Monoclinic MnNbF7 from first principles

The starting structure is that of PbTaF7 (P21/m), with Pb replaced by Mn, and Ta replaced by Nb.

VASP relaxed the atoms and the lattice in PBE+U, with PBE PAW potentials (F, Mn_pv, Nb_pv), a 520 eV cutoff, Gaussian smearing of 0.05 eV, U = 3.9 eV on Mn d and 4×3×4 k-points along the computed cell's own vectors. r2SCAN was run once at that geometry, with no U, from the same starting spins. The spins are collinear and spin–orbit coupling is left out, so no moment has an orbital part. An atom's moment is the part within a sphere round it, so the atoms' moments needn't add up to the cell's. In a test, such moments on V to Ni lay typically 0.2 to 0.4 μB from measured ordered moments. In a test, a search of spin orders like the one below ended with antiparallel spins for three in four known antiferromagnets, and with parallel ones for seven in eight ferromagnets.

Computing times, on virtual CPUs of a shared Intel Xeon server
Method | k-points | Work | Runs | Total CPU time
PBE+U (VASP) | 4×3×4 | 1 cell of 18 atoms, relaxed | 3 | 72 min
r2SCAN (VASP) | 4×3×4 | 1 cell of 18 atoms, fixed geometry | 1 | 65 min
A total includes any relaxation, mostly from another method's geometry, and further runs for band edges, spin states, other properties or references, whose cells and meshes can differ.

The atoms moved far, or the cell changed much in shape, as it relaxed. So its bonds may not be those of the starting structure. The PBE+U formation energy is against the pure elements, each relaxed by the same method but with no U on Mn. It includes the fitted corrections of Wang et al. (2021) that the Materials Project uses: −0.462 eV for each F and −1.668 eV for each Mn. In a test on known compounds, such values lay typically 0.05 eV per atom from measured enthalpies, and over 0.18 in one case of ten. It doesn't show whether the crystal is stable against other compounds.

The crystal is monoclinic (P21/m). Its 18-atom cell in JSON:
{"lattice_angstrom": [[5.4204, 0.0, 0.0525], [0.0, 8.0646, 0.0], [-0.4409, 0.0, 5.7124]], "species": ["F", "F", "F", "F", "F", "F", "F", "F", "F", "F", "F", "F", "F", "F", "Mn", "Mn", "Nb", "Nb"], "fractional": [[0.0419, 0.75, 0.9867], [0.2067, 0.5159, 0.2099], [0.7933, 0.0159, 0.7901], [0.3985, 0.3909, 0.626], [0.8614, 0.25, 0.4913], [0.1386, 0.75, 0.5087], [0.9581, 0.25, 0.0133], [0.3985, 0.1091, 0.626], [0.6015, 0.6091, 0.374], [0.5099, 0.75, 0.9387], [0.6015, 0.8909, 0.374], [0.7933, 0.4841, 0.7901], [0.4901, 0.25, 0.0613], [0.2067, 0.9841, 0.2099], [0.7917, 0.75, 0.6787], [0.2083, 0.25, 0.3213], [0.6714, 0.25, 0.7762], [0.3286, 0.75, 0.2238]]}

Spin moments in μB, in the same order of atoms:
PBE+U: 0.01 0.01 0.01 0.01 0.01 0.01 0.01 0.01 0.01 0.01 0.01 0.01 0.01 0.01 4.69 4.69 0.04 0.04
r2SCAN: 0.02 0.01 0.01 0.02 0.02 0.02 0.02 0.02 0.02 0.01 0.02 0.01 0.01 0.01 4.64 4.64 0.06 0.06

Property | Method and value
Net spin moment of the 18-atom cell | PBE+U gives 10.01 μB, r2SCAN gives 10.00 μB
Formation energy | PBE+U gives −3.223 eV/atom
Volume | PBE+U gives 13.88 Å³ per atom

In PBE+U the state given has parallel spins, and a gap at the computed k-points. Its spins started with sizes of 5 μB on Mn and 0.6 μB on Nb. The crystal was first relaxed from a start with parallel spins, and one other pattern of signs was then tried at that geometry. The first state is the one given. The other had antiparallel spins that cancel, and lay within 1 meV per atom of Mn of it, above or below. So small a difference leaves the true order open. The relaxation kept the symmetry of the atoms and their starting spins. Any distortions of under 0.02 Å were then averaged out.